Crystal record: AlGa3As2Sb2 (C2)

AlGa3As2Sb2 was derived from Al2AsSb (I-42d) by replacing 75% of the Al by Ga in an ordered pattern.

We optimised the atoms and lattice with plane-wave HSE06 in our DFT code, keeping the symmetry. For comparison we relaxed it with r2SCAN (our DFT code) and the machine-learned potential MACE-MPA-0.

Computing times, on virtual CPUs of a shared AMD EPYC server
Method | k-points | One run
HSE06 (our DFT code) | 4×4×4 | 1.9 min on 2 CPUs
r2SCAN (our DFT code) | 6×6×6 | 2.6 min on 1 CPU
rSCAN (GPAW) | 6×6×6 | not given
B3PW91 (VASP) | 4×4×4 | not given
MACE-MPA-0 | n/a | under 1 s on 1 CPU
One run is the wall time to compute the 8-atom cell from scratch, at fixed geometry with those k-points, plus any analysis of its bands, orbitals and charges, which differs between methods. Semilocal runs correct the energies, forces and stresses of HSE06 (our DFT code) for a coarse k-mesh, and a single run's time leaves them out.

Spin-orbit coupling is left out of the properties listed below, though the crystal holds Sb. The hardness isn't simulated, but is estimated as 0.151 times the shear modulus, by Teter's empirical rule. In tests on known covalent crystals, that was typically within 20% of the measured hardness, and at times 50% off. It leaves out the hardening of real samples by alloying, dopants and other defects.

The crystal is monoclinic, C2 (No. 5), with a = 13.193 Å, b = 5.920 Å, c = 5.918 Å, β = 116.6°. Its sites are Ga 4c (0.2500, 0.125, 0.726), 2a (0, 0.150, 0); Al 2b (0, 0.599, 1/2); As 4c (0.1251, 0.375, 0.375); Sb 4c (0.3752, 0.375, 0.125).

At 0 K, HSE06 finds no imaginary vibration at the zone centre.

Property | HSE06 | r2SCAN | MACE-MPA-0
Band gap (eV) | 1.26 | 0.94 | n/a
Formation energy (eV/atom) | −0.364 | −0.352 | −0.255
Volume per atom (Å³) | 25.83 | 25.73 | 26.53
Bulk modulus (GPa) | n/a | n/a | 53
Vickers hardness estimate (GPa) | n/a | n/a | 4.3
Harmonic-mean hole mass (m_e) | n/a | 0.14 | n/a

In HSE06 the gap is direct. WC in the program GPAW disagrees on the band gap, giving 0.42 eV. PBEsol in our DFT code disagrees on the band gap, giving 0.48 eV.